Relaxed structures: Si5Ge3

In Si5Ge3, every Ge atom was replaced by C or Sn. Each began in the structure of Si5Ge3, and the atoms and the lattice relaxed within its symmetry.

Si5Ge3 (P-43m), relaxed in LDA (SIESTA):
{"group": "P-43m", "cell": {"a": 5.497}, "sites": [["Ge", "3d", 0, 0, 0.5], ["Si", "1b", 0.5, 0.5, 0.5], ["Si", "4e", 0.2527, 0.2527, 0.7473]]}

Sn3Si5 (P-43m), relaxed in LDA (SIESTA):
{"group": "P-43m", "cell": {"a": 5.826}, "sites": [["Si", "1b", 0.5, 0.5, 0.5], ["Si", "4e", 0.2629, 0.2629, 0.7371], ["Sn", "3d", 0, 0, 0.5]]}

Sn3Si5 (P-43m), held on the lattice of Si5Ge3, relaxed in PBEsol (VASP):
{"group": "P-43m", "cell": {"a": 5.513}, "sites": [["Si", "1b", 0.5, 0.5, 0.5], ["Si", "4e", 0.264, 0.264, 0.736], ["Sn", "3d", 0, 0, 0.5]]}

Sn3Si5 (P-43m), held on the lattice of Si5Ge3, relaxed in PBE (GPAW):
{"group": "P-43m", "cell": {"a": 5.576}, "sites": [["Si", "1b", 0.5, 0.5, 0.5], ["Si", "4e", 0.2641, 0.2641, 0.7359], ["Sn", "3d", 0, 0, 0.5]]}

Sn3Si5 (P-43m), held on the lattice of Si5Ge3, relaxed in r2SCAN (VASP):
{"group": "P-43m", "cell": {"a": 5.518}, "sites": [["Si", "1b", 0.5, 0.5, 0.5], ["Si", "4e", 0.264, 0.264, 0.736], ["Sn", "3d", 0, 0, 0.5]]}
